Relaxed structures: Sr2Pd4As2SbP

Biaxial strain was applied to Sr2Pd4As2SbP in the (100) plane. Positive strain is tensile. Indices refer to the conventional cell of the ordered crystal (P4mm). The atoms and the rest of the lattice relaxed, so that the only stress is the imposed one.

Sr2Pd4As2SbP (P4mm), relaxed in r2SCAN (VASP):
{"group": "P4mm", "cell": {"a": 4.393, "c": 10.504}, "sites": [["As", "1a", 0, 0, 0.6063], ["As", "1b", 0.5, 0.5, 0.1351], ["P", "1a", 0, 0, 0.3762], ["Pd", "2c", 0, 0.5, 0.2661], ["Pd", "2c", 0, 0.5, 0.7328], ["Sb", "1b", 0.5, 0.5, 0.8751], ["Sr", "1a", 0, 0, 0.0154], ["Sr", "1b", 0.5, 0.5, 0.4941]]}

Sr2Pd4As2SbP (P4mm), relaxed in PBEsol (CP2K):
{"group": "P4mm", "cell": {"a": 4.375, "c": 10.567}, "sites": [["As", "1a", 0, 0, 0.6064], ["As", "1b", 0.5, 0.5, 0.1384], ["P", "1a", 0, 0, 0.374], ["Pd", "2c", 0, 0.5, 0.2679], ["Pd", "2c", 0, 0.5, 0.7289], ["Sb", "1b", 0.5, 0.5, 0.8765], ["Sr", "1a", 0, 0, 0.0171], ["Sr", "1b", 0.5, 0.5, 0.4939]]}

Sr2Pd4As2SbP (P4mm), +0.8% biaxial strain in the (100) plane, relaxed in r2SCAN (VASP):
{"group": "Pmm2", "cell": {"a": 4.366, "b": 4.429, "c": 10.59}, "sites": [["As", "1a", 0, 0, 0.6063], ["As", "1d", 0.5, 0.5, 0.1353], ["P", "1a", 0, 0, 0.376], ["Pd", "1b", 0, 0.5, 0.2668], ["Pd", "1b", 0, 0.5, 0.7309], ["Pd", "1c", 0.5, 0, 0.2663], ["Pd", "1c", 0.5, 0, 0.7338], ["Sb", "1d", 0.5, 0.5, 0.8746], ["Sr", "1a", 0, 0, 0.016], ["Sr", "1d", 0.5, 0.5, 0.494]]}

Sr2Pd4As2SbP (P4mm), +0.8% biaxial strain in the (100) plane, relaxed in PBE (VASP):
{"group": "Pmm2", "cell": {"a": 4.4, "b": 4.463, "c": 10.654}, "sites": [["As", "1a", 0, 0, 0.6071], ["As", "1d", 0.5, 0.5, 0.1367], ["P", "1a", 0, 0, 0.3745], ["Pd", "1b", 0, 0.5, 0.2671], ["Pd", "1b", 0, 0.5, 0.7305], ["Pd", "1c", 0.5, 0, 0.2665], ["Pd", "1c", 0.5, 0, 0.7334], ["Sb", "1d", 0.5, 0.5, 0.8745], ["Sr", "1a", 0, 0, 0.0156], ["Sr", "1d", 0.5, 0.5, 0.4942]]}

Sr2Pd4As2SbP (P4mm), +0.8% biaxial strain in the (100) plane, relaxed in PBEsol (CP2K):
{"group": "Pmm2", "cell": {"a": 4.348, "b": 4.411, "c": 10.648}, "sites": [["As", "1a", 0, 0, 0.6064], ["As", "1d", 0.5, 0.5, 0.1386], ["P", "1a", 0, 0, 0.3739], ["Pd", "1b", 0, 0.5, 0.269], ["Pd", "1b", 0, 0.5, 0.7268], ["Pd", "1c", 0.5, 0, 0.2676], ["Pd", "1c", 0.5, 0, 0.7302], ["Sb", "1d", 0.5, 0.5, 0.876], ["Sr", "1a", 0, 0, 0.0177], ["Sr", "1d", 0.5, 0.5, 0.4938]]}

Sr2Pd4As2SbP (P4mm), +1.6% biaxial strain in the (100) plane, relaxed in r2SCAN (VASP):
{"group": "Pmm2", "cell": {"a": 4.339, "b": 4.464, "c": 10.674}, "sites": [["As", "1a", 0, 0, 0.6064], ["As", "1d", 0.5, 0.5, 0.1355], ["P", "1a", 0, 0, 0.3759], ["Pd", "1b", 0, 0.5, 0.2673], ["Pd", "1b", 0, 0.5, 0.7292], ["Pd", "1c", 0.5, 0, 0.2665], ["Pd", "1c", 0.5, 0, 0.7349], ["Sb", "1d", 0.5, 0.5, 0.8741], ["Sr", "1a", 0, 0, 0.0165], ["Sr", "1d", 0.5, 0.5, 0.4939]]}

Sr2Pd4As2SbP (P4mm), +1.6% biaxial strain in the (100) plane, relaxed in PBE (VASP):
{"group": "Pmm2", "cell": {"a": 4.373, "b": 4.498, "c": 10.739}, "sites": [["As", "1a", 0, 0, 0.6071], ["As", "1d", 0.5, 0.5, 0.1369], ["P", "1a", 0, 0, 0.3744], ["Pd", "1b", 0, 0.5, 0.2678], ["Pd", "1b", 0, 0.5, 0.7286], ["Pd", "1c", 0.5, 0, 0.2666], ["Pd", "1c", 0.5, 0, 0.7344], ["Sb", "1d", 0.5, 0.5, 0.874], ["Sr", "1a", 0, 0, 0.0162], ["Sr", "1d", 0.5, 0.5, 0.494]]}

Sr2Pd4As2SbP (P4mm), +1.6% biaxial strain in the (100) plane, relaxed in PBEsol (CP2K):
{"group": "Pmm2", "cell": {"a": 4.321, "b": 4.446, "c": 10.733}, "sites": [["As", "1a", 0, 0, 0.6064], ["As", "1d", 0.5, 0.5, 0.1389], ["P", "1a", 0, 0, 0.3739], ["Pd", "1b", 0, 0.5, 0.2701], ["Pd", "1b", 0, 0.5, 0.7247], ["Pd", "1c", 0.5, 0, 0.2674], ["Pd", "1c", 0.5, 0, 0.7314], ["Sb", "1d", 0.5, 0.5, 0.8753], ["Sr", "1a", 0, 0, 0.0184], ["Sr", "1d", 0.5, 0.5, 0.4935]]}

Sr2Pd4As2SbP (P4mm), +2.4% biaxial strain in the (100) plane, relaxed in r2SCAN (VASP):
{"group": "Pmm2", "cell": {"a": 4.313, "b": 4.499, "c": 10.758}, "sites": [["As", "1a", 0, 0, 0.6064], ["As", "1d", 0.5, 0.5, 0.1357], ["P", "1a", 0, 0, 0.3759], ["Pd", "1b", 0, 0.5, 0.2678], ["Pd", "1b", 0, 0.5, 0.7273], ["Pd", "1c", 0.5, 0, 0.2668], ["Pd", "1c", 0.5, 0, 0.7358], ["Sb", "1d", 0.5, 0.5, 0.8734], ["Sr", "1a", 0, 0, 0.0171], ["Sr", "1d", 0.5, 0.5, 0.4936]]}

Sr2Pd4As2SbP (P4mm), +2.4% biaxial strain in the (100) plane, relaxed in PBE (VASP):
{"group": "Pmm2", "cell": {"a": 4.347, "b": 4.534, "c": 10.824}, "sites": [["As", "1a", 0, 0, 0.6071], ["As", "1d", 0.5, 0.5, 0.1371], ["P", "1a", 0, 0, 0.3743], ["Pd", "1b", 0, 0.5, 0.2684], ["Pd", "1b", 0, 0.5, 0.7269], ["Pd", "1c", 0.5, 0, 0.2668], ["Pd", "1c", 0.5, 0, 0.7354], ["Sb", "1d", 0.5, 0.5, 0.8734], ["Sr", "1a", 0, 0, 0.0169], ["Sr", "1d", 0.5, 0.5, 0.4938]]}

Sr2Pd4As2SbP (P4mm), +2.4% biaxial strain in the (100) plane, relaxed in PBEsol (CP2K):
{"group": "Pmm2", "cell": {"a": 4.294, "b": 4.481, "c": 10.817}, "sites": [["As", "1a", 0, 0, 0.6064], ["As", "1d", 0.5, 0.5, 0.1393], ["P", "1a", 0, 0, 0.3738], ["Pd", "1b", 0, 0.5, 0.2712], ["Pd", "1b", 0, 0.5, 0.7226], ["Pd", "1c", 0.5, 0, 0.2672], ["Pd", "1c", 0.5, 0, 0.7325], ["Sb", "1d", 0.5, 0.5, 0.8747], ["Sr", "1a", 0, 0, 0.0191], ["Sr", "1d", 0.5, 0.5, 0.4933]]}

Sr2Pd4As2SbP (P4mm), +2.4% biaxial strain in the (100) plane, other dimensions held, relaxed in r2SCAN (VASP):
{"group": "Pmm2", "cell": {"a": 4.394, "b": 4.499, "c": 10.758}, "sites": [["As", "1a", 0, 0, 0.6073], ["As", "1d", 0.5, 0.5, 0.1372], ["P", "1a", 0, 0, 0.3746], ["Pd", "1b", 0, 0.5, 0.2674], ["Pd", "1b", 0, 0.5, 0.7293], ["Pd", "1c", 0.5, 0, 0.2674], ["Pd", "1c", 0.5, 0, 0.7337], ["Sb", "1d", 0.5, 0.5, 0.8723], ["Sr", "1a", 0, 0, 0.0171], ["Sr", "1d", 0.5, 0.5, 0.4937]]}

Sr2Pd4As2SbP (P4mm), +2.4% biaxial strain in the (100) plane, other dimensions held, relaxed in PBE (VASP):
{"group": "Pmm2", "cell": {"a": 4.427, "b": 4.534, "c": 10.824}, "sites": [["As", "1a", 0, 0, 0.6082], ["As", "1d", 0.5, 0.5, 0.1388], ["P", "1a", 0, 0, 0.3728], ["Pd", "1b", 0, 0.5, 0.2678], ["Pd", "1b", 0, 0.5, 0.7288], ["Pd", "1c", 0.5, 0, 0.2674], ["Pd", "1c", 0.5, 0, 0.7333], ["Sb", "1d", 0.5, 0.5, 0.8722], ["Sr", "1a", 0, 0, 0.0169], ["Sr", "1d", 0.5, 0.5, 0.4938]]}

Sr2Pd4As2SbP (P4mm), +2.4% biaxial strain in the (100) plane, other dimensions held, relaxed in PBEsol (CP2K):
{"group": "Pmm2", "cell": {"a": 4.376, "b": 4.481, "c": 10.817}, "sites": [["As", "1a", 0, 0, 0.6076], ["As", "1d", 0.5, 0.5, 0.141], ["P", "1a", 0, 0, 0.3722], ["Pd", "1b", 0, 0.5, 0.2702], ["Pd", "1b", 0, 0.5, 0.7246], ["Pd", "1c", 0.5, 0, 0.2683], ["Pd", "1c", 0.5, 0, 0.73], ["Sb", "1d", 0.5, 0.5, 0.8734], ["Sr", "1a", 0, 0, 0.0192], ["Sr", "1d", 0.5, 0.5, 0.4934]]}
